Relaxed structures: InP

Superlattices of InP and GaP were built with (001) interfaces. Each has n planes of In and then n of Ga, and n was varied. Each stands free: its atoms and lattice relaxed, so the two kinds of layer share one in-plane lattice. The two pure crystals are given unstrained, in the same structure.

InP (F-43m), relaxed in AM05 (Quantum ESPRESSO):
{"group": "F-43m", "cell": {"a": 5.886}, "sites": [["In", "4a", 0, 0, 0], ["P", "4c", 0.25, 0.25, 0.25]]}

InGaP2 (P-4m2), 1 + 1 superlattice, relaxed in r2SCAN (our DFT code):
{"group": "P-4m2", "cell": {"a": 4.003, "c": 5.716}, "sites": [["Ga", "1a", 0, 0, 0], ["In", "1c", 0.5, 0.5, 0.5], ["P", "2g", 0, 0.5, 0.7713]]}

InGaP2 (P-4m2), 1 + 1 superlattice, relaxed in PBEsol (our DFT code):
{"group": "P-4m2", "cell": {"a": 3.99, "c": 5.689}, "sites": [["Ga", "1a", 0, 0, 0], ["In", "1c", 0.5, 0.5, 0.5], ["P", "2g", 0, 0.5, 0.7711]]}

InGaP2 (P-4m2), 1 + 1 superlattice, relaxed in AM05 (Quantum ESPRESSO):
{"group": "P-4m2", "cell": {"a": 3.994, "c": 5.694}, "sites": [["Ga", "1a", 0, 0, 0], ["In", "1c", 0.5, 0.5, 0.5], ["P", "2g", 0, 0.5, 0.7709]]}

InGaP2 (P-4m2), 2 + 2 superlattice, relaxed in r2SCAN (our DFT code):
{"group": "P-4m2", "cell": {"a": 4.004, "c": 11.431}, "sites": [["Ga", "2g", 0, 0.5, 0.1154], ["In", "2g", 0, 0.5, 0.6347], ["P", "1a", 0, 0, 0], ["P", "1d", 0, 0, 0.5], ["P", "2f", 0.5, 0.5, 0.2295]]}

InGaP2 (P-4m2), 2 + 2 superlattice, relaxed in PBEsol (our DFT code):
{"group": "P-4m2", "cell": {"a": 3.991, "c": 11.379}, "sites": [["Ga", "2g", 0, 0.5, 0.1155], ["In", "2g", 0, 0.5, 0.6345], ["P", "1a", 0, 0, 0], ["P", "1d", 0, 0, 0.5], ["P", "2f", 0.5, 0.5, 0.2298]]}

InGaP2 (P-4m2), 3 + 3 superlattice, relaxed in r2SCAN (our DFT code):
{"group": "P-4m2", "cell": {"a": 4.004, "c": 17.145}, "sites": [["Ga", "1b", 0.5, 0.5, 0], ["Ga", "2e", 0, 0, 0.1537], ["In", "1d", 0, 0, 0.5], ["In", "2f", 0.5, 0.5, 0.3203], ["P", "2g", 0, 0.5, 0.0768], ["P", "2g", 0, 0.5, 0.4101], ["P", "2g", 0, 0.5, 0.7702]]}

InGaP2 (P-4m2), 3 + 3 superlattice, relaxed in PBEsol (our DFT code):
{"group": "P-4m2", "cell": {"a": 3.991, "c": 17.067}, "sites": [["Ga", "1b", 0.5, 0.5, 0], ["Ga", "2e", 0, 0, 0.1539], ["In", "1d", 0, 0, 0.5], ["In", "2f", 0.5, 0.5, 0.3205], ["P", "2g", 0, 0.5, 0.0769], ["P", "2g", 0, 0.5, 0.4102], ["P", "2g", 0, 0.5, 0.77]]}

InGaP2 (P-4m2), 4 + 4 superlattice, relaxed in r2SCAN (our DFT code):
{"group": "P-4m2", "cell": {"a": 4.004, "c": 22.86}, "sites": [["Ga", "2g", 0, 0.5, 0.1729], ["Ga", "2g", 0, 0.5, 0.9424], ["In", "2g", 0, 0.5, 0.4326], ["In", "2g", 0, 0.5, 0.7022], ["P", "1b", 0.5, 0.5, 0], ["P", "1c", 0.5, 0.5, 0.5], ["P", "2e", 0, 0, 0.1152], ["P", "2e", 0, 0, 0.3652], ["P", "2f", 0.5, 0.5, 0.2299]]}

InGaP2 (P-4m2), 4 + 4 superlattice, relaxed in PBEsol (our DFT code):
{"group": "P-4m2", "cell": {"a": 3.991, "c": 22.755}, "sites": [["Ga", "2g", 0, 0.5, 0.173], ["Ga", "2g", 0, 0.5, 0.9423], ["In", "2g", 0, 0.5, 0.4326], ["In", "2g", 0, 0.5, 0.702], ["P", "1b", 0.5, 0.5, 0], ["P", "1c", 0.5, 0.5, 0.5], ["P", "2e", 0, 0, 0.1153], ["P", "2e", 0, 0, 0.3653], ["P", "2f", 0.5, 0.5, 0.2302]]}

GaP (F-43m), relaxed in AM05 (Quantum ESPRESSO):
{"group": "F-43m", "cell": {"a": 5.441}, "sites": [["Ga", "4a", 0, 0, 0], ["P", "4c", 0.25, 0.25, 0.25]]}
